Monoclinic ZrSnS2Se2 from first principles

This crystal was modelled from HfSnS2Se2 (C2/m; itself made from SnSe2 by substitution) by replacing Hf by Zr.

The geometry is from r2SCAN+rVV10 (our DFT code, 500 eV cutoff) under symmetry constraints. Values from rVV10 (our DFT code) and vdW-DF3-opt2 (Quantum ESPRESSO) follow a separate relaxation.

Computing times, on virtual CPUs of a shared AMD EPYC server
Method | k-points | One run
r2SCAN+rVV10 (our DFT code) | 10×7×10 | 2.4 min on 1 CPU
rVV10 (our DFT code) | 10×7×10 | 1.7 min on 1 CPU
vdW-DF3-opt2 (Quantum ESPRESSO) | 10×7×10 | not given
r2SCAN (our DFT code) | 10×7×10 | 1.7 min on 1 CPU
HSE06 (our DFT code) | 8×6×8 | 58 s on 8 CPUs
One run is the wall time to compute the 6-atom cell from scratch, at fixed geometry with those k-points, plus any analysis of its bands, orbitals and charges, which differs between methods.

The formation energy's elemental references include the S8 molecule. vdW-DF3-opt2 is a nonlocal van der Waals functional of the third generation, whose exchange and kernel were fitted together to molecular dimers. The density of states is a broadened average over interpolated bands, and can be 20% or more from the value at the Fermi level itself.

The crystal is monoclinic (C2/m). Its primitive cell in extended XYZ format, in Å:
6
Lattice="0 3.7195 0 -2.9451 0 5.8047 3.998 -1.8598 5.7434" pbc="T T T"
S 0.264 0 9.938
S 0.789 1.86 1.61
Se -0.51 0 4.581
Se 1.562 1.86 6.968
Sn 0 0 0
Zr -1.473 1.86 2.902

Property | r2SCAN+rVV10 | rVV10 | vdW-DF3-opt2
Formation energy (eV/atom) | −1.035 | −0.871 | −0.902
Volume per atom (Å³) | 24.87 | 25.26 | 24.37
Bulk modulus (GPa) | 31 | 35 | n/a
Density of states at E_F (states/eV per atom) | 0.13 | 0.23 | 0.21
Shear modulus (GPa) | 18 | 16 | n/a
Highest phonon at Γ (cm⁻¹) | n/a | 288 | n/a

It has no band gap in r2SCAN+rVV10, and the states at the Fermi level are mainly Se p.

At 0 K, rVV10 finds no imaginary vibration at the zone centre.